Relaxed structures: MnFeAl2

Films of MnFeAl2 with (100) faces were cut to different thicknesses. Each has the bulk's composition, and bare surfaces. The in-plane lattice was held at the bulk's, and all atoms relaxed.

The (100) surface of MnFeAl2 (I-4m2), 3.6 Å film, spin-polarized, relaxed in PBEsol:
8
Lattice="3.5922 0 0 0 7.8697 0 0 0 14.7961" pbc="T T F"
Al 0 2.523 5.963
Al 1.796 7.135 6.398
Mn 1.796 4.344 6.958
Fe 1.796 1.737 7.319
Fe 0 5.672 7.477
Mn 0 0.409 7.838
Al 0 3.2 8.398
Al 1.796 6.458 8.833

The (100) surface of MnFeAl2 (I-4m2), 5.4 Å film, spin-polarized, relaxed in PBEsol:
12
Lattice="3.5922 0 0 0 7.8697 0 0 0 16.5921" pbc="T T F"
Mn 1.796 3.934 6.449
Al 0 2.006 6.481
Al 1.796 7.786 6.458
Fe 0 5.952 6.667
Mn 0 0.039 8.296
Fe 1.796 1.938 8.296
Al 0 3.915 8.296
Al 1.796 5.904 8.296
Fe 0 5.952 9.925
Al 0 2.006 10.111
Mn 1.796 3.934 10.143
Al 1.796 7.786 10.134

The (100) surface of MnFeAl2 (I-4m2), 7.2 Å film, spin-polarized, relaxed in PBEsol:
16
Lattice="3.5922 0 0 0 7.8697 0 0 0 18.3882" pbc="T T F"
Mn 1.796 3.951 6.443
Al 0 2.005 6.467
Al 1.796 7.77 6.458
Fe 0 5.95 6.682
Mn 0 0.023 8.28
Fe 1.796 1.94 8.295
Al 0 3.929 8.285
Al 1.796 5.911 8.346
Al 0 1.976 10.042
Mn 1.796 3.958 10.108
Fe 0 5.875 10.093
Al 1.796 7.864 10.103
Fe 1.796 2.015 11.706
Mn 0 0.016 11.945
Al 0 3.835 11.93
Al 1.796 5.94 11.921
